Relaxed structures: VSnS3Te

One point defect at a time was put into VSnS3Te: V vacancy; Sn vacancy; S-on-Sn antisite. The perfect cell has 24 atoms. Its lattice was held, and the atoms relaxed.

A neutral V vacancy in VSnS3Te (P3m1), 24-atom cell, spin-polarized, relaxed in r2SCAN+D3(BJ) (doubtful: the cell, or its vacuum, may be too small for this result):
{"group": "P3m1", "cell": {"a": 7.168, "c": 12.286}, "sites": [["S", "1a", 0, 0, 0.7677], ["S", "1b", "1/3", "2/3", 0.0107], ["S", "1c", "2/3", "1/3", 0.2523], ["S", "3d", 0.0003, 0.5001, 0.7682], ["S", "3d", 0.1674, 0.3347, 0.2543], ["S", "3d", 0.3334, 0.1667, 0.0105], ["Sn", "1c", "2/3", "1/3", 0.8898], ["Sn", "3d", 0.1667, 0.3335, 0.8899], ["Te", "1b", "1/3", "2/3", 0.4891], ["Te", "3d", 0.3849, 0.1925, 0.4942], ["V", "3d", 0.0146, 0.5073, 0.3323]]}

A neutral V vacancy in VSnS3Te (P3m1), 24-atom cell, spin-polarized, relaxed in rVV10 (doubtful: the cell, or its vacuum, may be too small for this result):
{"group": "P3m1", "cell": {"a": 7.297, "c": 12.154}, "sites": [["S", "1a", 0, 0, 0.7623], ["S", "1b", "1/3", "2/3", 0.0136], ["S", "1c", "2/3", "1/3", 0.2529], ["S", "3d", 0.0002, 0.5001, 0.7626], ["S", "3d", 0.1703, 0.3406, 0.255], ["S", "3d", 0.3336, 0.1668, 0.0134], ["Sn", "1c", "2/3", "1/3", 0.8883], ["Sn", "3d", 0.1668, 0.3335, 0.8885], ["Te", "1b", "1/3", "2/3", 0.4935], ["Te", "3d", 0.3713, 0.1857, 0.496], ["V", "3d", 0.0122, 0.5061, 0.3335]]}

A neutral Sn vacancy in VSnS3Te (P3m1), 24-atom cell, spin-polarized, relaxed in r2SCAN+D3(BJ):
{"group": "P3m1", "cell": {"a": 7.168, "c": 12.286}, "sites": [["S", "1a", 0, 0, 0.2531], ["S", "1b", "1/3", "2/3", 0.761], ["S", "1c", "2/3", "1/3", 0.0065], ["S", "3d", 0.0005, 0.5002, 0.2541], ["S", "3d", 0.1749, 0.3498, 0.008], ["S", "3d", 0.3372, 0.1686, 0.764], ["Sn", "3d", 0.5001, 0.0003, 0.884], ["Te", "1c", "2/3", "1/3", 0.4959], ["Te", "3d", 0.1663, 0.3327, 0.4966], ["V", "1b", "1/3", "2/3", 0.3449], ["V", "3d", 0.3327, 0.1664, 0.3439]]}

A neutral Sn vacancy in VSnS3Te (P3m1), 24-atom cell, spin-polarized, relaxed in rVV10:
{"group": "P3m1", "cell": {"a": 7.297, "c": 12.154}, "sites": [["S", "1a", 0, 0, 0.2528], ["S", "1b", "1/3", "2/3", 0.7559], ["S", "1c", "2/3", "1/3", 0.0094], ["S", "3d", 0.0009, 0.5005, 0.2545], ["S", "3d", 0.1705, 0.3409, 0.0085], ["S", "3d", 0.333, 0.1665, 0.7597], ["Sn", "3d", 0.5, 0, 0.8834], ["Te", "1c", "2/3", "1/3", 0.4996], ["Te", "3d", 0.1661, 0.3321, 0.5001], ["V", "1b", "1/3", "2/3", 0.3454], ["V", "3d", 0.3318, 0.1659, 0.3437]]}

A neutral S-on-Sn antisite in VSnS3Te (P3m1), 24-atom cell, spin-polarized, relaxed in r2SCAN+D3(BJ):
{"group": "P3m1", "cell": {"a": 7.168, "c": 12.286}, "sites": [["S", "1a", 0, 0, 0.253], ["S", "1a", 0, 0, 0.8878], ["S", "1b", "1/3", "2/3", 0.7671], ["S", "1c", "2/3", "1/3", 0.0074], ["S", "3d", 0, 0.5, 0.2509], ["S", "3d", 0.16, 0.3199, 0.0052], ["S", "3d", 0.3219, 0.1609, 0.7685], ["Sn", "3d", 0.5003, 0.0006, 0.8872], ["Te", "1c", "2/3", "1/3", 0.4953], ["Te", "3d", 0.1668, 0.3335, 0.4943], ["V", "1b", "1/3", "2/3", 0.3429], ["V", "3d", 0.3344, 0.1672, 0.3428]]}

A neutral S-on-Sn antisite in VSnS3Te (P3m1), 24-atom cell, spin-polarized, relaxed in rVV10:
{"group": "P3m1", "cell": {"a": 7.297, "c": 12.154}, "sites": [["S", "1a", 0, 0, 0.2526], ["S", "1a", 0, 0, 0.887], ["S", "1b", "1/3", "2/3", 0.7623], ["S", "1c", "2/3", "1/3", 0.0109], ["S", "3d", 0.1602, 0.3205, 0.0089], ["S", "3d", 0.3221, 0.161, 0.7635], ["S", "3d", 0.5001, 0.0002, 0.2514], ["Sn", "3d", 0.5002, 0.0004, 0.8866], ["Te", "1c", "2/3", "1/3", 0.4975], ["Te", "3d", 0.1669, 0.3337, 0.4964], ["V", "1b", "1/3", "2/3", 0.3418], ["V", "3d", 0.3331, 0.1665, 0.3425]]}
